Relaxed structures: CoAuAgSn2

Films of CoAuAgSn2 with (11-20) faces were cut to different thicknesses. Each has the bulk's composition, and bare surfaces. Indices refer to the conventional cell of the ordered crystal (P3m1). The in-plane lattice was held at the bulk's, and all atoms relaxed.

The (11-20) surface of CoAuAgSn2 (P3m1), 4.3 Å film, spin-polarized, relaxed in r2SCAN:
10
Lattice="5.7976 0 0 0 7.5449 0 0 0 15.1743" pbc="T T F"
Ag 1.457 4.295 6.104
Sn 1.62 0.48 6.213
Sn 4.254 4.288 6.285
Co 2.892 2.386 7.567
Au 5.72 2.382 7.553
Co 2.892 6.159 7.607
Au 5.72 6.155 7.621
Sn 4.254 0.516 8.889
Sn 1.62 4.253 8.962
Ag 1.457 0.523 9.07

The (11-20) surface of CoAuAgSn2 (P3m1), 4.3 Å film, spin-polarized, relaxed in PBEsol:
10
Lattice="5.678 0 0 0 7.5327 0 0 0 15.1743" pbc="T T F"
Ag 1.326 4.265 6.08
Sn 1.782 0.506 6.207
Sn 4.08 4.267 6.334
Co 2.809 2.386 7.591
Au 5.617 2.386 7.592
Co 2.809 6.152 7.584
Au 5.617 6.153 7.582
Sn 4.08 0.5 8.841
Sn 1.782 4.272 8.967
Ag 1.326 0.499 9.094

The (11-20) surface of CoAuAgSn2 (P3m1), 6.5 Å film, spin-polarized, relaxed in r2SCAN:
15
Lattice="5.7976 0 0 0 7.5449 0 0 0 17.3487" pbc="T T F"
Ag 1.128 3.704 6.017
Sn 2.273 1.171 6.169
Sn 4.072 3.922 6.64
Au 5.736 6.17 6.792
Co 2.811 6.279 6.937
Sn 4.261 0.123 8.674
Ag 1.3 0.306 8.674
Co 2.948 2.447 8.674
Au 5.648 2.677 8.674
Sn 1.631 4.772 8.674
Co 2.811 6.279 10.412
Au 5.736 6.17 10.557
Sn 4.072 3.922 10.708
Sn 2.273 1.171 11.179
Ag 1.128 3.704 11.332

The (11-20) surface of CoAuAgSn2 (P3m1), 6.5 Å film, spin-polarized, relaxed in PBEsol (doubtful):
15
Lattice="5.678 0 0 0 7.5327 0 0 0 17.3487" pbc="T T F"
Sn 2.178 1.049 6.197
Ag 1.155 3.608 6.18
Sn 3.998 3.998 6.7
Au 5.657 6.201 6.792
Co 2.791 6.273 7.017
Sn 4.115 0.174 8.674
Ag 1.225 0.319 8.674
Co 2.813 2.489 8.674
Au 5.504 2.679 8.674
Sn 1.626 4.81 8.674
Co 2.791 6.273 10.332
Sn 3.998 3.998 10.649
Au 5.657 6.201 10.556
Sn 2.178 1.049 11.151
Ag 1.155 3.608 11.168

The (11-20) surface of CoAuAgSn2 (P3m1), 8.7 Å film, spin-polarized, relaxed in r2SCAN:
20
Lattice="5.7976 0 0 0 7.5449 0 0 0 19.523" pbc="T T F"
Sn 3.919 0.71 5.885
Ag 1.198 3.744 6.539
Sn 4.068 3.775 6.6
Ag 1.276 0.937 6.94
Au 5.547 6.183 6.946
Co 2.563 6.1 7.034
Co 2.681 2.551 8.624
Au 5.446 2.459 8.708
Sn 3.849 0.054 8.917
Sn 1.34 4.926 9.091
Sn 1.34 1.153 10.432
Sn 3.849 3.826 10.606
Au 5.446 6.231 10.815
Co 2.681 6.323 10.899
Co 2.563 2.327 12.489
Au 5.547 2.411 12.577
Ag 1.276 4.709 12.583
Sn 4.068 0.003 12.923
Ag 1.198 7.516 12.984
Sn 3.919 4.482 13.638

The (11-20) surface of CoAuAgSn2 (P3m1), 8.7 Å film, spin-polarized, relaxed in PBEsol:
20
Lattice="5.678 0 0 0 7.5327 0 0 0 19.523" pbc="T T F"
Sn 3.895 0.807 6.09
Ag 1.061 3.674 6.564
Sn 3.851 3.952 6.785
Ag 1.196 0.92 6.912
Au 5.491 6.144 6.9
Co 2.564 6.159 6.977
Co 2.643 2.456 8.562
Au 5.373 2.397 8.75
Sn 3.687 7.416 8.937
Sn 1.468 4.994 8.997
Sn 1.468 1.227 10.526
Sn 3.687 3.649 10.586
Au 5.373 6.163 10.773
Co 2.643 6.222 10.961
Co 2.564 2.393 12.546
Au 5.491 2.378 12.623
Ag 1.196 4.687 12.611
Sn 3.851 0.186 12.738
Ag 1.061 7.44 12.959
Sn 3.895 4.574 13.433
